LaCuGe3 (I4mm)

LaCuGe3 was built from LaRuGe3 (I4mm) by replacing Ru by Cu.

Method
The geometry is from r2SCAN (our DFT code, 500 eV cutoff) under symmetry constraints. Values from the hybrid HSE06 (our DFT code) follow a separate relaxation.

Computing times, on virtual CPUs of a shared AMD EPYC server
Method | k-points | One run
r2SCAN (our DFT code) | 9×9×9 | 50 s on 1 CPU
r2SCAN+rVV10 (VASP) | 9×9×9 | not given
HSE06 (our DFT code) | 7×7×7 | 67 s on 4 CPUs
One run is the wall time to compute the 5-atom cell from scratch, at fixed geometry with those k-points, plus any analysis of its bands, orbitals and charges, which differs between methods.

The plasma energy is the unscreened one, from the bands' slopes on the Fermi surface, which was sampled on a fine grid of its own, and not on the k-mesh. It is not the plasmon's energy, which is shifted by transitions between bands. Among metals that have been measured, Drude fits to optical data mostly come within 10% of such values for simple and noble metals. They are up to about 40% lower for transition metals and their compounds, and lower still for strongly correlated ones. The mean over directions is a root mean square, and can be far from the value in any one direction: here the values in the basal plane and along c differ by a factor of up to 2.5. The resistivity is only the part that phonons cause in a perfect, ordered crystal, by the Boltzmann equation with harmonic phonons and no thermal expansion. In tests, half of 74 compounds measured 1.1 to 2 times r2SCAN's value, or 1.2 to 2.1 times PBEsol's, in part from their defects. A quarter measured more, carbides often several times as much, and a few about a third less than was computed. The mean over directions is the inverse of the mean conductivity, and is near a polycrystal's value. HSE06 tends to make a metal's bands too wide and its moments too large, so a GGA is often nearer to measurement.

Structure
The crystal is tetragonal (I4mm). Its primitive cell in POSCAR format:
LaCuGe3
1.0
0 -4.5783 0
-4.5783 0 0
2.2892 -2.2892 -4.6993
Ge Cu La
3 1 1
Direct
0.596 0.404 0.808
0.7346 0.7654 0.5308
0.2346 0.2654 0.5308
0.3406 0.6594 0.3188
0.9853 0.0147 0.0295

Properties
Property | Method and value
Formation energy (eV/atom) | r2SCAN gives −0.440, HSE06 gives −0.451
Volume per atom (Å³) | r2SCAN gives 19.70, HSE06 gives 19.78
Resistivity from phonons at 300 K (mean over directions), in μΩ cm | r2SCAN gives 21.4
Drude plasma energy (mean over directions), in eV | r2SCAN gives 5.81

It has no band gap in r2SCAN. It has none in HSE06 either.

Stability
At 0 K, r2SCAN finds no imaginary vibration in a supercell of 135 atoms.